Relaxed structures: Ag4BiSb

One point defect at a time was put into Ag4BiSb: Ag vacancy; N interstitial. The perfect cell has 24 atoms. Its lattice was held, and the atoms relaxed.

A neutral Ag vacancy in Ag4BiSb (F-43m), 24-atom cell, relaxed in r2SCAN:
{"group": "R3m", "cell": {"a": 11.295, "c": 13.834}, "sites": [["Ag", "9b", 0.0832, 0.1665, 0.5395], ["Ag", "9b", 0.1672, 0.0836, 0.2189], ["Ag", "9b", 0.173, 0.3459, 0.7068], ["Ag", "18c", 0, 0.2465, 0.8706], ["Bi", "3a", 0, 0, 0.0306], ["Bi", "9b", 0.0082, 0.5041, 0.999], ["Sb", "3a", 0, 0, 0.7377], ["Sb", "9b", 0.1846, 0.3692, 0.0803]]}

A neutral Ag vacancy in Ag4BiSb (F-43m), 24-atom cell, relaxed in PBEsol:
{"group": "R3m", "cell": {"a": 11.151, "c": 13.657}, "sites": [["Ag", "9b", 0.083, 0.166, 0.5344], ["Ag", "9b", 0.1661, 0.083, 0.2166], ["Ag", "9b", 0.1672, 0.3343, 0.7087], ["Ag", "18c", 0.0001, 0.2483, 0.8751], ["Bi", "3a", 0, 0, 0.0157], ["Bi", "9b", 0.0049, 0.5025, 0.9991], ["Sb", "3a", 0, 0, 0.7368], ["Sb", "9b", 0.1748, 0.3496, 0.0818]]}

A neutral Ag vacancy in Ag4BiSb (F-43m), 24-atom cell, relaxed in r2SCAN+SOC:
{"group": "R3m", "cell": {"a": 11.307, "c": 13.848}, "sites": [["Ag", "9b", 0.0832, 0.1665, 0.5406], ["Ag", "9b", 0.1684, 0.0842, 0.2188], ["Ag", "9b", 0.1726, 0.3452, 0.7065], ["Ag", "18c", 0.0872, 0.4205, 0.5367], ["Bi", "3a", 0, 0, 0.0332], ["Bi", "9b", 0.0118, 0.5059, 0.9989], ["Sb", "3a", 0, 0, 0.7369], ["Sb", "9b", 0.1844, 0.3688, 0.08]]}

A neutral N interstitial in Ag4BiSb (F-43m), 24-atom cell, relaxed in r2SCAN:
25
Lattice="-7.987 0 0 0 7.987 0 0 0 -7.987" pbc="T T T"
Bi -7.946 7.501 -7.946
Ag -7.362 2.5 -7.362
Ag -4.961 1.026 -6.938
Ag -2.885 7.04 -6.899
Ag -0.81 4.856 -6.781
Sb -1.795 1.727 -5.794
Sb -5.736 6.193 -5.736
Ag -5.361 3.286 -5.361
Ag -3.023 4.857 -5.109
Ag -6.938 1.026 -4.961
Ag -0.951 6.956 -4.851
Bi -4.063 0.124 -4.063
Bi -0.004 4.15 -3.887
Ag -3.23 2.831 -3.23
Ag -0.815 1.322 -2.958
Ag -5.109 4.857 -3.023
Ag -6.899 7.04 -2.885
Sb -2.348 6.041 -2.348
Sb -5.794 1.727 -1.795
N -1.516 7.747 -1.516
Ag -1.239 3.57 -1.239
Ag -4.851 6.956 -0.951
Ag -2.958 1.322 -0.815
Ag -6.781 4.856 -0.81
Bi -3.887 4.15 -0.004

A neutral N interstitial in Ag4BiSb (F-43m), 24-atom cell, relaxed in PBEsol:
25
Lattice="-7.8851 0 0 0 7.8851 0 0 0 -7.8851" pbc="T T T"
Bi -3.937 3.96 -7.86
Bi -7.786 7.539 -7.786
Ag -7.122 2.617 -7.122
Ag -2.849 6.941 -6.87
Ag -4.895 0.948 -6.839
Ag -0.85 4.873 -6.749
Sb -1.893 1.935 -5.829
Sb -5.703 6.026 -5.703
Ag -5.131 3.109 -5.131
Ag -2.979 4.874 -5.004
Ag -6.839 0.948 -4.895
Ag -0.992 6.892 -4.79
Bi -3.958 0.052 -3.958
Bi -7.86 3.96 -3.937
Ag -3.146 2.827 -3.146
Ag -0.873 1.237 -2.991
Ag -5.004 4.874 -2.979
Ag -6.87 6.941 -2.849
Sb -2.217 5.836 -2.217
Sb -5.829 1.935 -1.893
N -1.485 7.659 -1.485
Ag -1.155 3.354 -1.155
Ag -4.79 6.892 -0.992
Ag -2.991 1.237 -0.873
Ag -6.749 4.873 -0.85

A neutral N interstitial in Ag4BiSb (F-43m), 24-atom cell, relaxed in r2SCAN+SOC:
25
Lattice="-7.9951 0 0 0 7.9951 0 0 0 -7.9951" pbc="T T T"
Bi -3.877 4.148 -7.969
Bi -7.964 7.497 -7.964
Ag -7.364 2.513 -7.364
Ag -4.975 1.022 -6.955
Ag -2.878 7.075 -6.894
Ag -0.819 4.859 -6.787
Sb -1.779 1.757 -5.809
Sb -5.755 6.201 -5.755
Ag -5.351 3.276 -5.351
Ag -3.029 4.887 -5.101
Ag -6.955 1.022 -4.975
Ag -0.947 6.96 -4.843
Bi -4.075 0.126 -4.075
Bi -7.969 4.148 -3.877
Ag -3.241 2.833 -3.241
Ag -0.836 1.304 -2.974
Ag -5.101 4.887 -3.029
Ag -6.894 7.075 -2.878
Sb -2.353 6.01 -2.353
Sb -5.809 1.757 -1.779
N -1.542 7.736 -1.542
Ag -1.235 3.551 -1.235
Ag -4.843 6.96 -0.947
Ag -2.974 1.304 -0.836
Ag -6.787 4.859 -0.819
